Relaxed structures: Pt3CuNiAl3

Biaxial strain was applied to Pt3CuNiAl3 in the (100) plane. Positive strain is tensile. Indices refer to the conventional cell of the ordered crystal (I4mm). On the tetragonal axes of the simpler crystal in which Ni and Cu aren't told apart, (100) is of the type {110}. The atoms and the rest of the lattice relaxed, so that the only stress is the imposed one.

Pt3CuNiAl3 (I4mm), -2% biaxial strain in the (100) plane, relaxed in r2SCAN (VASP):
{"group": "Imm2", "cell": {"a": 5.443, "b": 5.678, "c": 14.217}, "sites": [["Al", "2b", 0, 0.5, 0.0153], ["Al", "2b", 0, 0.5, 0.5133], ["Al", "8e", 0.2489, 0.248, 0.8716], ["Cu", "2a", 0, 0, 0.4907], ["Cu", "2a", 0, 0, 0.7442], ["Ni", "2a", 0, 0, 0.2586], ["Ni", "2a", 0, 0, 0.9803], ["Pt", "2b", 0, 0.5, 0.2651], ["Pt", "2b", 0, 0.5, 0.7661], ["Pt", "8e", 0.2474, 0.2452, 0.1199]]}

Pt3CuNiAl3 (I4mm), -2% biaxial strain in the (100) plane, relaxed in PBEsol (Quantum ESPRESSO):
{"group": "Imm2", "cell": {"a": 5.403, "b": 5.636, "c": 14.253}, "sites": [["Al", "2b", 0, 0.5, 0.015], ["Al", "2b", 0, 0.5, 0.5131], ["Al", "8e", 0.2492, 0.2484, 0.8713], ["Cu", "2a", 0, 0, 0.4919], ["Cu", "2a", 0, 0, 0.7442], ["Ni", "2a", 0, 0, 0.2565], ["Ni", "2a", 0, 0, 0.9817], ["Pt", "2b", 0, 0.5, 0.2637], ["Pt", "2b", 0, 0.5, 0.7648], ["Pt", "8e", 0.2476, 0.2454, 0.1209]]}

Pt3CuNiAl3 (I4mm), -1% biaxial strain in the (100) plane, relaxed in r2SCAN (VASP):
{"group": "Imm2", "cell": {"a": 5.499, "b": 5.612, "c": 14.362}, "sites": [["Al", "2b", 0, 0.5, 0.0153], ["Al", "2b", 0, 0.5, 0.5143], ["Al", "8e", 0.2488, 0.2484, 0.8714], ["Cu", "2a", 0, 0, 0.4909], ["Cu", "2a", 0, 0, 0.7438], ["Ni", "2a", 0, 0, 0.2576], ["Ni", "2a", 0, 0, 0.9803], ["Pt", "2b", 0, 0.5, 0.2654], ["Pt", "2b", 0, 0.5, 0.7659], ["Pt", "8e", 0.2471, 0.246, 0.1202]]}

Pt3CuNiAl3 (I4mm), -1% biaxial strain in the (100) plane, relaxed in PBEsol (Quantum ESPRESSO):
{"group": "Imm2", "cell": {"a": 5.459, "b": 5.57, "c": 14.398}, "sites": [["Al", "2b", 0, 0.5, 0.015], ["Al", "2b", 0, 0.5, 0.514], ["Al", "8e", 0.2491, 0.2487, 0.8712], ["Cu", "2a", 0, 0, 0.492], ["Cu", "2a", 0, 0, 0.7438], ["Ni", "2a", 0, 0, 0.2556], ["Ni", "2a", 0, 0, 0.9816], ["Pt", "2b", 0, 0.5, 0.2641], ["Pt", "2b", 0, 0.5, 0.7646], ["Pt", "8e", 0.2472, 0.2461, 0.1212]]}

Pt3CuNiAl3 (I4mm), +1% biaxial strain in the (100) plane, relaxed in r2SCAN (VASP):
{"group": "Imm2", "cell": {"a": 5.506, "b": 5.61, "c": 14.652}, "sites": [["Al", "2b", 0, 0.5, 0.4843], ["Al", "2b", 0, 0.5, 0.9834], ["Al", "8e", 0.2489, 0.2486, 0.1291], ["Cu", "2a", 0, 0, 0.2577], ["Cu", "2a", 0, 0, 0.5085], ["Ni", "2a", 0, 0, 0.0203], ["Ni", "2a", 0, 0, 0.7443], ["Pt", "2b", 0, 0.5, 0.2339], ["Pt", "2b", 0, 0.5, 0.7342], ["Pt", "8e", 0.2471, 0.2461, 0.8793]]}

Pt3CuNiAl3 (I4mm), +1% biaxial strain in the (100) plane, relaxed in PBEsol (Quantum ESPRESSO):
{"group": "Imm2", "cell": {"a": 5.467, "b": 5.569, "c": 14.689}, "sites": [["Al", "2b", 0, 0.5, 0.4845], ["Al", "2b", 0, 0.5, 0.9837], ["Al", "8e", 0.2491, 0.2488, 0.1294], ["Cu", "2a", 0, 0, 0.2576], ["Cu", "2a", 0, 0, 0.5075], ["Ni", "2a", 0, 0, 0.0189], ["Ni", "2a", 0, 0, 0.7464], ["Pt", "2b", 0, 0.5, 0.2352], ["Pt", "2b", 0, 0.5, 0.7356], ["Pt", "8e", 0.2472, 0.2463, 0.8783]]}

Pt3CuNiAl3 (I4mm), +2% biaxial strain in the (100) plane, relaxed in r2SCAN (VASP):
{"group": "Imm2", "cell": {"a": 5.466, "b": 5.666, "c": 14.797}, "sites": [["Al", "2b", 0, 0.5, 0.4839], ["Al", "2b", 0, 0.5, 0.9821], ["Al", "8e", 0.2491, 0.2485, 0.1293], ["Cu", "2a", 0, 0, 0.2587], ["Cu", "2a", 0, 0, 0.5083], ["Ni", "2a", 0, 0, 0.0207], ["Ni", "2a", 0, 0, 0.7454], ["Pt", "2b", 0, 0.5, 0.2334], ["Pt", "2b", 0, 0.5, 0.7341], ["Pt", "8e", 0.2474, 0.2455, 0.879]]}

Pt3CuNiAl3 (I4mm), +2% biaxial strain in the (100) plane, relaxed in PBEsol (Quantum ESPRESSO):
{"group": "Imm2", "cell": {"a": 5.427, "b": 5.624, "c": 14.834}, "sites": [["Al", "2b", 0, 0.5, 0.484], ["Al", "2b", 0, 0.5, 0.9824], ["Al", "8e", 0.2493, 0.2487, 0.1296], ["Cu", "2a", 0, 0, 0.2585], ["Cu", "2a", 0, 0, 0.5073], ["Ni", "2a", 0, 0, 0.0193], ["Ni", "2a", 0, 0, 0.7475], ["Pt", "2b", 0, 0.5, 0.2348], ["Pt", "2b", 0, 0.5, 0.7356], ["Pt", "8e", 0.2476, 0.2457, 0.878]]}

Pt3CuNiAl3 (I4mm), +2% biaxial strain in the (100) plane, other dimensions held, relaxed in r2SCAN (VASP):
{"group": "Imm2", "cell": {"a": 5.554, "b": 5.666, "c": 14.797}, "sites": [["Al", "2b", 0, 0.5, 0.4825], ["Al", "2b", 0, 0.5, 0.9813], ["Al", "8e", 0.2487, 0.2484, 0.1298], ["Cu", "2a", 0, 0, 0.2595], ["Cu", "2a", 0, 0, 0.5079], ["Ni", "2a", 0, 0, 0.0213], ["Ni", "2a", 0, 0, 0.7451], ["Pt", "2b", 0, 0.5, 0.2332], ["Pt", "2b", 0, 0.5, 0.7336], ["Pt", "8e", 0.2468, 0.2456, 0.8791]]}

Pt3CuNiAl3 (I4mm), +2% biaxial strain in the (100) plane, other dimensions held, relaxed in PBEsol (Quantum ESPRESSO):
{"group": "Imm2", "cell": {"a": 5.514, "b": 5.624, "c": 14.834}, "sites": [["Al", "2b", 0, 0.5, 0.4827], ["Al", "2b", 0, 0.5, 0.9816], ["Al", "8e", 0.249, 0.2486, 0.1302], ["Cu", "2a", 0, 0, 0.2593], ["Cu", "2a", 0, 0, 0.5069], ["Ni", "2a", 0, 0, 0.0199], ["Ni", "2a", 0, 0, 0.7472], ["Pt", "2b", 0, 0.5, 0.2347], ["Pt", "2b", 0, 0.5, 0.7352], ["Pt", "8e", 0.247, 0.2458, 0.878]]}
